Crystal record: V3TiC2Ge2 (P3m1)

This crystal was modelled from Nb3TiC2Ge2 (P3m1) by replacing Nb by V.

We optimised the atoms and lattice with plane-wave r2SCAN in our DFT code, keeping the symmetry. For comparison we relaxed it with the hybrid HSE06 (our DFT code) and PBEsol (our DFT code).

Computing times, on virtual CPUs of a shared Intel Xeon server
Method | k-points | One run
r2SCAN (our DFT code) | 13×13×3 | 2 min on 1 CPU
PBEsol (our DFT code) | 13×13×3 | 57 s on 1 CPU
r2SCAN+SOC (our DFT code) | 13×13×3 | 3.6 min on 1 CPU
HSE06 (our DFT code) | 11×11×3 | 96 s on 4 CPUs
HSE03 (our DFT code) | 11×11×3 | 91 s on 4 CPUs
One run is the wall time to compute the 8-atom cell from scratch, at fixed geometry with those k-points, plus any analysis of its bands, orbitals and charges, which differs between methods.

The formation energy's elemental references include diamond-cubic C. The resistivity is only the part that phonons cause in a perfect, ordered crystal, by the Boltzmann equation with harmonic phonons and no thermal expansion. In tests, half of 74 compounds measured 1.1 to 2 times r2SCAN's value, or 1.2 to 2.1 times PBEsol's, in part from their defects. A quarter measured more, carbides often several times as much, and a few about a third less than was computed. The mean over directions is the inverse of the mean conductivity, and is near a polycrystal's value. HSE06 tends to make a metal's bands too wide and its moments too large, so a GGA is often nearer to measurement.

The crystal is trigonal (P3m1). Its primitive cell in POSCAR format:
V3TiC2Ge2
1.0
3.0201 0 0
-1.5101 2.6155 0
0 0 12.2433
C Ti Ge V
2 1 2 3
Direct
0.6667 0.3333 0.4126
0.6667 0.3333 0.9021
0 0 0.9979
0 0 0.6569
0.3333 0.6667 0.1672
0 0 0.3266
0.3333 0.6667 0.4995
0.3333 0.6667 0.8146

At 0 K, r2SCAN finds no imaginary vibration in a supercell of 400 atoms.

Formation energy (eV/atom): r2SCAN gives −0.652, HSE06 gives −0.681, PBEsol gives −0.665
Volume per atom (Å³): r2SCAN gives 12.09, HSE06 gives 11.85, PBEsol gives 11.86
Resistivity from phonons at 300 K (mean over directions), in μΩ cm: r2SCAN gives 36.8, PBEsol gives 28.9
Bulk modulus (GPa): PBEsol gives 193

It has no band gap in r2SCAN, and the states at the Fermi level are mainly V d. It has none in HSE06 or HSE03 either. VdW-DF2 in the program VASP disagrees on the volume per atom, giving 13.13 Å³.